Computed properties of Nb3Mo2Ru (Cmmm)

The starting structure is a calculated one from the Alexandria database (agm005708558).

Our DFT code relaxed the cell in r2SCAN, with our DFT code's soft PAW datasets, plane waves to 500 eV, Gaussian smearing of 0.1 eV. That geometry also served for the hybrid HSE06 (our DFT code). A copy was also relaxed with PBEsol (our DFT code) and the machine-learned potential PET-OMat-S.

Computing times, on virtual CPUs of a shared AMD EPYC server
Method | k-points | One run
r2SCAN (our DFT code) | 8×8×5 | 1.9 min on 1 CPU
r2SCAN (VASP) | 8×8×5 | not given
PBEsol (our DFT code) | 8×8×5 | 76 s on 1 CPU
r2SCAN+SOC (our DFT code) | 8×8×5 | 71 s on 4 CPUs
HSE06 (our DFT code) | 8×8×5 | 72 s on 12 CPUs
HISS (our DFT code) | 8×8×5 | 1.7 min on 12 CPUs
PET-OMat-S | n/a | under 1 s on 1 CPU
One run is the wall time to compute the 12-atom cell from scratch, at fixed geometry with those k-points, plus any analysis of its bands, orbitals and charges, which differs between methods.

HSE06 tends to make a metal's bands too wide and its moments too large, so a GGA is often nearer to measurement. The density of states is a broadened average over interpolated bands, and can be 20% or more from the value at the Fermi level itself.

Formation energy (eV/atom): r2SCAN gives −0.239, PBEsol gives −0.201, PET-OMat-S gives −0.184
Volume per atom (Å³): r2SCAN gives 16.38, PBEsol gives 16.02, PET-OMat-S gives 16.65
Bulk modulus (GPa): PBEsol gives 241, PET-OMat-S gives 219
Density of states within 0.4 eV of E_F (states/eV per atom): r2SCAN gives 0.54, HSE06 gives 0.44, PBEsol gives 0.58
Shear modulus (GPa): PBEsol gives 97, PET-OMat-S gives 84
Debye temperature from elasticity (K): PBEsol gives 415, PET-OMat-S gives 389
Highest phonon at Γ (cm⁻¹): PBEsol gives 269, PET-OMat-S gives 262

It has no band gap in r2SCAN, and the states at the Fermi level are mainly Mo d and Nb d. It has none in HSE06 or HISS either.

At 0 K, PBEsol finds no imaginary vibration at the zone centre.

Orthorhombic, Cmmm (No. 65), with a = 4.525 Å, b = 13.579 Å, c = 6.398 Å
Nb 4k (0, 0, 0.250), 8n (0, 0.3332, 0.249)
Mo 2b (0, 1/2, 0), 2c (0, 1/2, 1/2), 4i (0, 0.1675, 0)
Ru 4j (0, 0.1679, 1/2)